Orthorhombic BaSrCa2O4 from first principles

BaSrCa2O4 was modelled from BaSr3O4 (Cmmm) by replacing 66.7% of the Sr by Ca in an ordered pattern.

How was it computed?
We optimised the atoms and lattice with plane-wave HSE06 in our DFT code, keeping the symmetry. For comparison we relaxed it with r2SCAN (our DFT code), the machine-learned potential MACE-MPA-0 and TPSS (VASP).

Computing times, on virtual CPUs of a shared AMD EPYC server
Method | k-points | One run
HSE06 (our DFT code) | 4×4×6 | 35 s on 2 CPUs
r2SCAN (our DFT code) | 4×4×6 | 21 s on 1 CPU
TPSS (VASP) | 4×4×6 | not given
SCAN+rVV10 (VASP) | 4×4×6 | not given
DD-r2SCANH (VASP) | 2×2×4 | not given
MACE-MPA-0 | n/a | under 1 s on 1 CPU
One run is the wall time to compute the 8-atom cell from scratch, at fixed geometry with those k-points, plus any analysis of its bands, orbitals and charges, which differs between methods. One run of DD-r2SCANH (VASP) leaves out the run for its permittivity.

A machine-learned potential finds that this structure, once disturbed, distorts and gains at least 7 meV per atom.

Where are the atoms?
The crystal is orthorhombic (Cmmm). Its primitive cell in extended XYZ format, in Å:
8
Lattice="3.6216 -5.1057 0 3.6216 5.1057 0 0 0 3.6112" pbc="T T T"
O 1.893 0 1.806
O 5.35 0 1.806
O 3.622 -2.504 0
O 3.622 2.504 0
Sr 3.622 0 0
Ca 1.811 2.553 1.806
Ca 1.811 -2.553 1.806
Ba 0 0 0

Ba has 6 O at 2.60 to 2.62 Å; Sr has 6 O at 2.50 Å; Ca has 6 O at 2.55 to 2.56 Å.

What does the calculation predict?
Band gap (eV): HSE06 gives 4.12, r2SCAN gives 3.07, TPSS gives 2.75
Formation energy (eV/atom): HSE06 gives −2.704, r2SCAN gives −2.911, MACE-MPA-0 gives −2.786, TPSS gives −2.741
Volume per atom (Å³): HSE06 gives 16.69, r2SCAN gives 16.74, MACE-MPA-0 gives 17.16, TPSS gives 16.94
Bulk modulus (GPa): MACE-MPA-0 gives 86
Harmonic-mean hole mass (m_e): r2SCAN gives 1.10, TPSS gives 1.09
Shear modulus (GPa): MACE-MPA-0 gives 55

In HSE06 the gap is direct. The hybrid DD-r2SCANH in the program VASP disagrees on the band gap, giving 5.36 eV.

What is known of its stability?
At 0 K, HSE06 finds it unstable, with imaginary vibration at the zone centre (down to 98i cm⁻¹).